Relaxed structures: SnGeSi2O8

In SnGeSi2O8, every Ge atom was replaced by Ti or Hf. Each began in the structure of SnGeSi2O8, and the atoms and the lattice relaxed within its symmetry.

TiSnSi2O8 (Immm), relaxed in PBE (Quantum ESPRESSO):
{"group": "Immm", "cell": {"a": 5.761, "b": 6.326, "c": 6.431}, "sites": [["O", "4i", 0, 0, 0.1804], ["O", "4j", 0, 0.5, 0.322], ["O", "8n", 0.2359, 0.2158, 0.5], ["Si", "4e", 0.2494, 0, 0], ["Sn", "2d", 0, 0.5, 0], ["Ti", "2c", 0, 0, 0.5]]}

HfSnSi2O8 (Immm), relaxed in PBE (Quantum ESPRESSO):
{"group": "Immm", "cell": {"a": 5.93, "b": 6.376, "c": 6.53}, "sites": [["Hf", "2c", 0, 0, 0.5], ["O", "4i", 0, 0, 0.178], ["O", "4j", 0, 0.5, 0.3229], ["O", "8n", 0.2479, 0.222, 0.5], ["Si", "4e", 0.2455, 0, 0], ["Sn", "2d", 0, 0.5, 0]]}

TiSnSi2O8 (Immm), held on the lattice of SnGeSi2O8, relaxed in PBE (Quantum ESPRESSO):
{"group": "Immm", "cell": {"a": 5.784, "b": 6.208, "c": 6.38}, "sites": [["O", "4i", 0, 0, 0.1814], ["O", "4j", 0, 0.5, 0.3212], ["O", "8n", 0.2364, 0.2162, 0.5], ["Si", "4e", 0.2497, 0, 0], ["Sn", "2d", 0, 0.5, 0], ["Ti", "2c", 0, 0, 0.5]]}
